Relaxed structures: KLiO

Films of KLiO were cut with (001), (010) or (110) faces. Each has the bulk's composition, and bare surfaces. The in-plane lattice was held at the bulk's, and all atoms relaxed.

KLiO (Cmce), relaxed in HSE06:
{"group": "Cmce", "cell": {"a": 8.701, "b": 6.358, "c": 6.391}, "sites": [["K", "8d", 0.1749, 0, 0], ["Li", "8f", 0, 0.1244, 0.3745], ["O", "8f", 0, 0.1701, 0.6671]]}

KLiO (Cmce), relaxed in PBEsol:
{"group": "Cmce", "cell": {"a": 8.609, "b": 6.346, "c": 6.386}, "sites": [["K", "8d", 0.1751, 0, 0], ["Li", "8f", 0, 0.1246, 0.374], ["O", "8f", 0, 0.1706, 0.6668]]}

KLiO (Cmce), relaxed in r2SCAN+D4:
{"group": "Cmce", "cell": {"a": 8.532, "b": 6.344, "c": 6.38}, "sites": [["K", "8d", 0.178, 0, 0], ["Li", "8f", 0, 0.1251, 0.3737], ["O", "8f", 0, 0.17, 0.6667]]}

The (001) surface of KLiO (Cmce), 12.8 Å film, relaxed in HSE06:
24
Lattice="5.3878 -0.0222 0 -1.6154 5.14 0 0 0 24.7098" pbc="T T F"
Li 1.609 2.183 6.718
O 2.619 3.554 6.676
K 4.051 0.816 7.352
K -0.419 4.111 7.352
O 1.159 1.573 8.368
Li 2.359 3.2 8.444
Li 0.43 0.583 9.83
O 3.083 4.183 9.788
K 3.131 1.62 10.739
K 0.621 3.47 10.739
Li 3.316 4.499 11.603
O 0.674 0.914 11.723
O 2.56 3.473 12.987
Li 1.43 1.94 13.107
K 4.122 0.889 13.971
K -0.37 4.201 13.971
O 1.197 1.624 14.922
Li 2.316 3.142 14.88
Li 0.473 0.642 16.266
O 3.046 4.132 16.341
K 3.082 1.53 17.358
K 0.55 3.397 17.358
O 0.733 0.995 18.033
Li 3.496 4.742 17.992

The (001) surface of KLiO (Cmce), 12.8 Å film, relaxed in PBEsol:
24
Lattice="5.3478 0.0001 0 -1.5822 5.1084 0 0 0 24.7098" pbc="T T F"
Li 1.604 2.176 6.678
O 2.621 3.556 6.682
K 4.019 0.825 7.373
K -0.402 4.083 7.373
O 1.154 1.565 8.352
Li 2.344 3.18 8.444
Li 0.432 0.586 9.819
O 3.073 4.169 9.794
K 3.123 1.629 10.743
K 0.632 3.465 10.743
Li 3.313 4.494 11.608
O 0.679 0.922 11.714
O 2.562 3.476 12.996
Li 1.43 1.94 13.102
K 4.097 0.911 13.967
K -0.342 4.184 13.967
O 1.19 1.615 14.916
Li 2.315 3.14 14.891
Li 0.462 0.626 16.266
O 3.036 4.119 16.358
K 3.063 1.529 17.337
K 0.554 3.379 17.337
O 0.738 1.002 18.028
Li 3.487 4.73 18.032

The (001) surface of KLiO (Cmce), 12.8 Å film, relaxed in r2SCAN:
24
Lattice="5.3407 0.0119 0 -1.5689 5.105 0 0 0 24.7098" pbc="T T F"
Li 1.602 2.173 6.695
O 2.616 3.549 6.684
K 4.012 0.844 7.382
K -0.38 4.082 7.382
O 1.166 1.582 8.381
Li 2.353 3.192 8.448
Li 0.436 0.592 9.834
O 3.088 4.189 9.784
K 3.129 1.624 10.742
K 0.626 3.47 10.742
Li 3.313 4.495 11.604
O 0.671 0.91 11.731
O 2.556 3.468 12.979
Li 1.427 1.936 13.106
K 4.081 0.923 13.968
K -0.326 4.171 13.968
O 1.202 1.631 14.926
Li 2.322 3.15 14.876
Li 0.467 0.633 16.262
O 3.052 4.14 16.328
K 3.074 1.535 17.328
K 0.557 3.391 17.328
O 0.73 0.991 18.026
Li 3.488 4.731 18.014

The (001) surface of KLiO (Cmce), 12.8 Å film, relaxed in r2SCAN+D4:
24
Lattice="5.3163 0.0219 0 -1.5522 5.0847 0 0 0 24.7098" pbc="T T F"
Li 1.596 2.165 6.699
O 2.61 3.541 6.691
K 3.992 0.852 7.396
K -0.367 4.066 7.396
O 1.165 1.58 8.39
Li 2.347 3.184 8.453
Li 0.437 0.593 9.839
O 3.083 4.182 9.787
K 3.123 1.622 10.745
K 0.625 3.463 10.745
Li 3.306 4.485 11.606
O 0.669 0.907 11.733
O 2.551 3.461 12.977
Li 1.424 1.932 13.104
K 4.059 0.932 13.965
K -0.311 4.153 13.965
O 1.2 1.629 14.923
Li 2.319 3.146 14.871
Li 0.465 0.631 16.256
O 3.047 4.133 16.32
K 3.067 1.534 17.314
K 0.558 3.384 17.314
O 0.728 0.987 18.019
Li 3.478 4.718 18.011

The (010) surface of KLiO (Cmce), 9.5 Å film, relaxed in HSE06:
36
Lattice="6.3913 0 0 0 8.7002 0 0 0 21.5112" pbc="T T F"
O 5.151 0 6.732
O 4.436 4.35 6.732
Li 0.458 0 6.765
Li 2.737 4.35 6.765
K 3.315 1.582 7.302
K 6.272 2.768 7.302
K 6.272 5.932 7.302
K 3.315 7.118 7.302
O 1.262 0 8.351
O 1.933 4.35 8.351
Li 5.594 0 8.504
Li 3.993 4.35 8.504
Li 2.482 0 9.813
Li 0.713 4.35 9.813
O 4.39 0 9.866
O 5.197 4.35 9.866
K 0 1.612 10.756
K 3.196 2.738 10.756
K 3.196 5.962 10.756
K 0 7.088 10.756
O 2.002 0 11.646
O 1.194 4.35 11.646
Li 3.909 0 11.699
Li 5.678 4.35 11.699
Li 0.797 0 13.008
Li 2.399 4.35 13.008
O 5.129 0 13.161
O 4.458 4.35 13.161
K 3.076 1.582 14.209
K 0.119 2.768 14.209
K 0.119 5.932 14.209
K 3.076 7.118 14.209
Li 5.933 0 14.746
Li 3.654 4.35 14.746
O 1.24 0 14.78
O 1.955 4.35 14.78

The (010) surface of KLiO (Cmce), 9.5 Å film, relaxed in PBEsol:
36
Lattice="6.3864 0 0 0 8.6093 0 0 0 21.5112" pbc="T T F"
Li 0.463 0 6.735
O 5.139 0 6.742
Li 2.73 4.305 6.735
O 4.44 4.305 6.742
K 3.316 1.567 7.312
K 6.264 2.738 7.312
K 6.264 5.872 7.312
K 3.316 7.042 7.312
O 1.269 0 8.337
O 1.925 4.305 8.337
Li 5.608 0 8.508
Li 3.971 4.305 8.508
Li 2.481 0 9.802
Li 0.712 4.305 9.802
O 4.396 0 9.876
O 5.184 4.305 9.876
K 0 1.601 10.756
K 3.193 2.703 10.756
K 3.193 5.906 10.756
K 0 7.008 10.756
O 1.99 0 11.635
O 1.203 4.305 11.635
Li 3.905 0 11.709
Li 5.675 4.305 11.709
Li 0.778 0 13.003
Li 2.415 4.305 13.003
O 5.118 0 13.174
O 4.462 4.305 13.174
K 3.07 1.567 14.199
K 0.123 2.738 14.199
K 0.123 5.872 14.199
K 3.07 7.042 14.199
O 1.247 0 14.77
Li 5.923 0 14.777
O 1.946 4.305 14.77
Li 3.657 4.305 14.777

The (010) surface of KLiO (Cmce), 9.5 Å film, relaxed in r2SCAN:
36
Lattice="6.3922 0 0 0 8.5838 0 0 0 21.5112" pbc="T T F"
O 5.166 0 6.738
O 4.422 4.292 6.738
Li 0.479 0 6.753
Li 2.717 4.292 6.753
K 3.324 1.569 7.335
K 6.265 2.723 7.335
K 6.265 5.861 7.335
K 3.324 7.015 7.335
O 1.245 0 8.377
O 1.951 4.292 8.377
Li 5.613 0 8.507
Li 3.976 4.292 8.507
Li 2.472 0 9.819
Li 0.724 4.292 9.819
O 4.378 0 9.85
O 5.211 4.292 9.85
K 0 1.603 10.756
K 3.196 2.689 10.756
K 3.196 5.895 10.756
K 0 6.981 10.756
O 2.015 0 11.661
Li 3.92 0 11.692
O 1.182 4.292 11.661
Li 5.668 4.292 11.692
Li 0.78 0 13.004
Li 2.417 4.292 13.004
O 5.147 0 13.134
O 4.441 4.292 13.134
K 3.069 1.569 14.177
K 0.128 2.723 14.177
K 0.128 5.861 14.177
K 3.069 7.015 14.177
O 1.226 0 14.773
Li 5.913 0 14.758
O 1.97 4.292 14.773
Li 3.675 4.292 14.758

The (010) surface of KLiO (Cmce), 9.5 Å film, relaxed in r2SCAN+D4:
36
Lattice="6.3799 0 0 0 8.5328 0 0 0 21.5112" pbc="T T F"
O 5.16 0 6.742
O 4.41 4.266 6.742
Li 0.484 0 6.756
Li 2.706 4.266 6.756
K 3.317 1.563 7.344
K 6.253 2.703 7.344
K 6.253 5.829 7.344
K 3.317 6.97 7.344
O 1.24 0 8.384
O 1.95 4.266 8.384
Li 5.604 0 8.51
Li 3.966 4.266 8.51
Li 2.465 0 9.822
O 4.367 0 9.849
Li 0.725 4.266 9.822
O 5.203 4.266 9.849
K 0 1.598 10.756
K 3.19 2.668 10.756
K 3.19 5.864 10.756
K 0 6.935 10.756
O 2.013 0 11.663
Li 3.915 0 11.689
O 1.177 4.266 11.663
Li 5.655 4.266 11.689
Li 0.776 0 13.001
Li 2.414 4.266 13.001
O 5.14 0 13.127
O 4.43 4.266 13.127
K 3.063 1.563 14.167
K 0.127 2.703 14.167
K 0.127 5.829 14.167
K 3.063 6.97 14.167
O 1.22 0 14.769
Li 5.896 0 14.755
O 1.97 4.266 14.769
Li 3.674 4.266 14.755

The (110) surface of KLiO (Cmce), 12.8 Å film, relaxed in HSE06:
30
Lattice="6.3913 0 0 0 5.3879 0 0 0 24.4983" pbc="T T F"
K 3.027 1.127 6.274
Li 5.731 2.731 6.684
O 0.994 2.305 7.009
O 4.212 3.168 7.445
K 0.134 5.228 7.638
Li 2.353 3.361 7.747
Li 3.997 4.337 8.945
O 2.136 4.432 9.301
K 6.39 2.621 9.473
K 3.183 1.543 9.959
O 5.33 5.096 10.056
Li 0.814 5.229 10.367
Li 5.585 0.786 11.618
K 3.249 4.466 11.779
O 1.061 0.924 11.869
O 4.257 1.578 12.629
K 0.053 3.424 12.719
Li 2.389 1.716 12.881
Li 4.01 2.661 14.131
O 2.134 2.794 14.443
K 6.379 0.959 14.539
K 3.195 5.269 15.025
O 5.331 3.458 15.198
Li 0.802 3.553 15.554
Li 5.549 4.529 16.751
K 3.33 2.662 16.86
O 1.016 4.722 17.054
O 4.189 0.197 17.489
Li 2.535 5.159 17.814
K 6.222 1.375 18.225

The (110) surface of KLiO (Cmce), 12.8 Å film, relaxed in PBEsol:
30
Lattice="6.3864 0 0 0 5.3478 0 0 0 24.4983" pbc="T T F"
K 3.022 1.03 6.364
Li 5.727 2.656 6.685
O 0.995 2.23 7.053
O 4.212 3.074 7.488
K 0.129 5.155 7.67
Li 2.35 3.298 7.761
Li 4 4.278 8.959
O 2.136 4.392 9.302
K 6.375 2.574 9.477
K 3.181 1.523 9.969
O 5.327 5.041 10.064
Li 0.818 5.173 10.377
Li 5.578 0.775 11.621
K 3.249 4.431 11.78
O 1.059 0.901 11.884
O 4.252 1.583 12.615
K 0.056 3.4 12.719
Li 2.385 1.709 12.877
Li 4.011 2.659 14.121
O 2.134 2.79 14.434
K 6.375 0.961 14.529
K 3.182 5.257 15.022
O 5.33 3.44 15.196
Li 0.807 3.553 15.539
Li 5.543 4.533 16.737
K 3.322 2.676 16.828
O 1.019 4.757 17.01
O 4.189 0.253 17.445
Li 2.533 5.175 17.814
K 6.215 1.454 18.135

The (110) surface of KLiO (Cmce), 12.8 Å film, relaxed in r2SCAN:
30
Lattice="6.3922 0 0 0 5.3407 0 0 0 24.4983" pbc="T T F"
K 3.028 0.938 6.417
Li 5.73 2.64 6.668
O 0.997 2.23 7.036
O 4.228 3.065 7.495
K 0.114 5.118 7.65
Li 2.361 3.281 7.747
Li 4.003 4.261 8.971
O 2.14 4.39 9.284
K 6.377 2.541 9.473
K 3.181 1.529 9.971
O 5.332 5.015 10.079
Li 0.82 5.161 10.366
Li 5.584 0.768 11.623
K 3.241 4.414 11.802
O 1.064 0.911 11.868
O 4.26 1.569 12.63
K 0.045 3.407 12.697
Li 2.388 1.712 12.876
Li 4.016 2.66 14.132
O 2.136 2.806 14.419
K 6.377 0.951 14.528
K 3.181 5.28 15.025
O 5.336 3.431 15.215
Li 0.807 3.559 15.527
K 3.31 2.703 16.849
Li 5.558 4.54 16.752
O 1.032 4.756 17.003
O 4.193 0.251 17.463
Li 2.534 5.181 17.83
K 6.224 1.542 18.081

The (110) surface of KLiO (Cmce), 12.8 Å film, relaxed in r2SCAN+D4:
30
Lattice="6.3799 0 0 0 5.3166 0 0 0 24.4983" pbc="T T F"
K 3.026 0.887 6.458
Li 5.719 2.609 6.671
O 0.997 2.2 7.046
O 4.225 3.037 7.509
K 0.106 5.076 7.656
Li 2.359 3.248 7.753
Li 3.996 4.229 8.984
O 2.136 4.361 9.288
K 6.365 2.513 9.479
K 3.174 1.521 9.982
O 5.321 4.981 10.089
Li 0.819 5.13 10.368
Li 5.573 0.762 11.624
K 3.232 4.386 11.81
O 1.063 0.906 11.868
O 4.253 1.563 12.631
K 0.042 3.399 12.688
Li 2.383 1.707 12.874
Li 4.009 2.655 14.13
O 2.131 2.804 14.409
K 6.364 0.948 14.516
K 3.175 5.273 15.019
O 5.326 3.424 15.211
Li 0.806 3.556 15.515
Li 5.549 4.537 16.746
K 3.296 2.709 16.842
O 1.035 4.748 16.99
O 4.186 0.269 17.453
Li 2.529 5.177 17.827
K 6.216 1.581 18.04
